Relaxed structures: Na2CuAs

In Na2CuAs, a fraction x of the Na atoms was replaced by Li. Every composition used one cell of 8 atoms with 4 of these sites, and the atoms and the lattice relaxed.

Na2CuAs (Cmcm), relaxed in PBEsol (GPAW):
{"group": "Cmcm", "cell": {"a": 8.814, "b": 7.105, "c": 5.257}, "sites": [["As", "4c", 0, 0.2701, 0.75], ["Cu", "4a", 0, 0, 0], ["Na", "8g", 0.175, 0.3533, 0.25]]}

Na2CuAs (Cmcm), relaxed in PBEsol+U (VASP):
{"group": "Cmcm", "cell": {"a": 8.781, "b": 7.149, "c": 5.244}, "sites": [["As", "4c", 0, 0.2672, 0.75], ["Cu", "4a", 0, 0, 0], ["Na", "8g", 0.1742, 0.3556, 0.25]]}

Na2CuAs (Cmcm), relaxed in SOGGA (VASP):
{"group": "Cmcm", "cell": {"a": 8.798, "b": 7.081, "c": 5.233}, "sites": [["As", "4c", 0, 0.2699, 0.75], ["Cu", "4a", 0, 0, 0], ["Na", "8g", 0.175, 0.3536, 0.25]]}

Na2CuAs (Cmcm), relaxed in HSEsol (VASP):
{"group": "Cmcm", "cell": {"a": 8.771, "b": 7.128, "c": 5.26}, "sites": [["As", "4c", 0, 0.2673, 0.75], ["Cu", "4a", 0, 0, 0], ["Na", "8g", 0.1738, 0.3556, 0.25]]}

NaLiCuAs (Ama2), relaxed in PBEsol+U (VASP):
{"group": "Ama2", "cell": {"a": 5.05, "b": 6.952, "c": 8.286}, "sites": [["As", "4b", 0.25, 0.2789, 0.999], ["Cu", "4a", 0, 0, 0.0016], ["Li", "4b", 0.25, 0.1429, 0.6749], ["Na", "4b", 0.25, 0.1476, 0.3245]]}

NaLiCuAs (Ama2), relaxed in SOGGA (VASP):
{"group": "Ama2", "cell": {"a": 5.061, "b": 6.862, "c": 8.302}, "sites": [["As", "4b", 0.25, 0.2824, 0.9988], ["Cu", "4a", 0, 0, 0.0025], ["Li", "4b", 0.25, 0.1451, 0.6754], ["Na", "4b", 0.25, 0.1509, 0.3233]]}

NaLiCuAs (Ama2), relaxed in r2SCAN (GPAW):
{"group": "Ama2", "cell": {"a": 5.11, "b": 6.979, "c": 8.355}, "sites": [["As", "4b", 0.25, 0.2782, 0.998], ["Cu", "4a", 0, 0, 0.0019], ["Li", "4b", 0.25, 0.1465, 0.6754], ["Na", "4b", 0.25, 0.1486, 0.3247]]}

NaLiCuAs (Ama2), relaxed in HSEsol (VASP):
{"group": "Ama2", "cell": {"a": 5.098, "b": 6.934, "c": 8.287}, "sites": [["As", "4b", 0.25, 0.2782, 0.9982], ["Cu", "4a", 0, 0, 0.0016], ["Li", "4b", 0.25, 0.1434, 0.6752], ["Na", "4b", 0.25, 0.1475, 0.325]]}

Li2CuAs (Cmcm), relaxed in r2SCAN (GPAW):
{"group": "Cmcm", "cell": {"a": 7.709, "b": 6.724, "c": 4.921}, "sites": [["As", "4c", 0, 0.293, 0.75], ["Cu", "4a", 0, 0, 0], ["Li", "8g", 0.177, 0.3507, 0.25]]}
